Relaxed structures: CaMgYZn

In CaMgYZn, one Zn atom in 8 was replaced by Al or Cu. All runs used one cell of 32 atoms, in which the atoms and the lattice relaxed.

CaMgYZn (F-43m), relaxed in PBEsol:
{"group": "F-43m", "cell": {"a": 7.367}, "sites": [["Ca", "4a", 0, 0, 0], ["Mg", "4d", 0.25, 0.25, 0.75], ["Y", "4b", 0, 0, 0.5], ["Zn", "4c", 0.25, 0.25, 0.25]]}

CaMgYZn (F-43m), relaxed in r2SCAN+SOC:
{"group": "F-43m", "cell": {"a": 7.456}, "sites": [["Ca", "4a", 0, 0, 0], ["Mg", "4d", 0.25, 0.25, 0.75], ["Y", "4b", 0, 0, 0.5], ["Zn", "4c", 0.25, 0.25, 0.25]]}

CaMgYZn (F-43m), relaxed in HSE06:
{"group": "F-43m", "cell": {"a": 7.504}, "sites": [["Ca", "4a", 0, 0, 0], ["Mg", "4d", 0.25, 0.25, 0.75], ["Y", "4b", 0, 0, 0.5], ["Zn", "4c", 0.25, 0.25, 0.25]]}

Al substituting for Zn in CaMgYZn (F-43m), 1 in 8, relaxed in r2SCAN:
{"group": "F-43m", "cell": {"a": 14.918}, "sites": [["Al", "4a", 0, 0, 0], ["Ca", "16e", 0.1246, 0.1246, 0.6246], ["Ca", "16e", 0.1263, 0.1263, 0.1263], ["Mg", "4c", 0.25, 0.25, 0.25], ["Mg", "4d", 0.25, 0.25, 0.75], ["Mg", "24f", 0, 0, 0.2484], ["Y", "16e", 0.1246, 0.1246, 0.3754], ["Y", "16e", 0.1263, 0.1263, 0.8737], ["Zn", "4b", 0, 0, 0.5], ["Zn", "24g", 0.0006, 0.25, 0.75]]}

Al substituting for Zn in CaMgYZn (F-43m), 1 in 8, relaxed in PBEsol:
{"group": "F-43m", "cell": {"a": 14.741}, "sites": [["Al", "4a", 0, 0, 0], ["Ca", "16e", 0.1246, 0.1246, 0.6246], ["Ca", "16e", 0.1263, 0.1263, 0.1263], ["Mg", "4c", 0.25, 0.25, 0.25], ["Mg", "4d", 0.25, 0.25, 0.75], ["Mg", "24f", 0, 0, 0.2482], ["Y", "16e", 0.1246, 0.1246, 0.3754], ["Y", "16e", 0.1263, 0.1263, 0.8737], ["Zn", "4b", 0, 0, 0.5], ["Zn", "24g", 0.0006, 0.25, 0.75]]}

Al substituting for Zn in CaMgYZn (F-43m), 1 in 8, relaxed in r2SCAN+SOC:
{"group": "F-43m", "cell": {"a": 14.917}, "sites": [["Al", "4a", 0, 0, 0], ["Ca", "16e", 0.1246, 0.1246, 0.6246], ["Ca", "16e", 0.1263, 0.1263, 0.1263], ["Mg", "4c", 0.25, 0.25, 0.25], ["Mg", "4d", 0.25, 0.25, 0.75], ["Mg", "24f", 0, 0, 0.2484], ["Y", "16e", 0.1246, 0.1246, 0.3754], ["Y", "16e", 0.1263, 0.1263, 0.8737], ["Zn", "4b", 0, 0, 0.5], ["Zn", "24g", 0.0006, 0.25, 0.75]]}

Al substituting for Zn in CaMgYZn (F-43m), 1 in 8, relaxed in HSE06:
{"group": "F-43m", "cell": {"a": 15.002}, "sites": [["Al", "4a", 0, 0, 0], ["Ca", "16e", 0.1248, 0.1248, 0.6248], ["Ca", "16e", 0.1259, 0.1259, 0.1259], ["Mg", "4c", 0.25, 0.25, 0.25], ["Mg", "4d", 0.25, 0.25, 0.75], ["Mg", "24f", 0, 0, 0.2492], ["Y", "16e", 0.1248, 0.1248, 0.3752], ["Y", "16e", 0.1256, 0.1256, 0.8744], ["Zn", "4b", 0, 0, 0.5], ["Zn", "24g", 0.0005, 0.25, 0.75]]}

Cu substituting for Zn in CaMgYZn (F-43m), 1 in 8, relaxed in r2SCAN:
{"group": "F-43m", "cell": {"a": 14.889}, "sites": [["Ca", "16e", 0.1238, 0.1238, 0.1238], ["Ca", "16e", 0.1255, 0.1255, 0.6255], ["Cu", "4a", 0, 0, 0], ["Mg", "4c", 0.25, 0.25, 0.25], ["Mg", "4d", 0.25, 0.25, 0.75], ["Mg", "24f", 0, 0, 0.2511], ["Y", "16e", 0.1234, 0.1234, 0.8766], ["Y", "16e", 0.1254, 0.1254, 0.3746], ["Zn", "4b", 0, 0, 0.5], ["Zn", "24g", 0.0004, 0.25, 0.25]]}

Cu substituting for Zn in CaMgYZn (F-43m), 1 in 8, relaxed in PBEsol:
{"group": "F-43m", "cell": {"a": 14.707}, "sites": [["Ca", "16e", 0.1237, 0.1237, 0.1237], ["Ca", "16e", 0.1255, 0.1255, 0.6255], ["Cu", "4a", 0, 0, 0], ["Mg", "4c", 0.25, 0.25, 0.25], ["Mg", "4d", 0.25, 0.25, 0.75], ["Mg", "24f", 0, 0, 0.2513], ["Y", "16e", 0.1234, 0.1234, 0.8766], ["Y", "16e", 0.1254, 0.1254, 0.3746], ["Zn", "4b", 0, 0, 0.5], ["Zn", "24g", 0.0003, 0.25, 0.25]]}

Cu substituting for Zn in CaMgYZn (F-43m), 1 in 8, relaxed in r2SCAN+SOC:
{"group": "F-43m", "cell": {"a": 14.888}, "sites": [["Ca", "16e", 0.1238, 0.1238, 0.1238], ["Ca", "16e", 0.1255, 0.1255, 0.6255], ["Cu", "4a", 0, 0, 0], ["Mg", "4c", 0.25, 0.25, 0.25], ["Mg", "4d", 0.25, 0.25, 0.75], ["Mg", "24f", 0, 0, 0.2511], ["Y", "16e", 0.1234, 0.1234, 0.8766], ["Y", "16e", 0.1254, 0.1254, 0.3746], ["Zn", "4b", 0, 0, 0.5], ["Zn", "24g", 0.0004, 0.25, 0.25]]}

Cu substituting for Zn in CaMgYZn (F-43m), 1 in 8, relaxed in HSE06:
{"group": "F-43m", "cell": {"a": 14.991}, "sites": [["Ca", "16e", 0.1238, 0.1238, 0.1238], ["Ca", "16e", 0.1253, 0.1253, 0.6253], ["Cu", "4a", 0, 0, 0], ["Mg", "4c", 0.25, 0.25, 0.25], ["Mg", "4d", 0.25, 0.25, 0.75], ["Mg", "24f", 0, 0, 0.251], ["Y", "16e", 0.124, 0.124, 0.876], ["Y", "16e", 0.1255, 0.1255, 0.3745], ["Zn", "4b", 0, 0, 0.5], ["Zn", "24g", 0.0004, 0.25, 0.25]]}
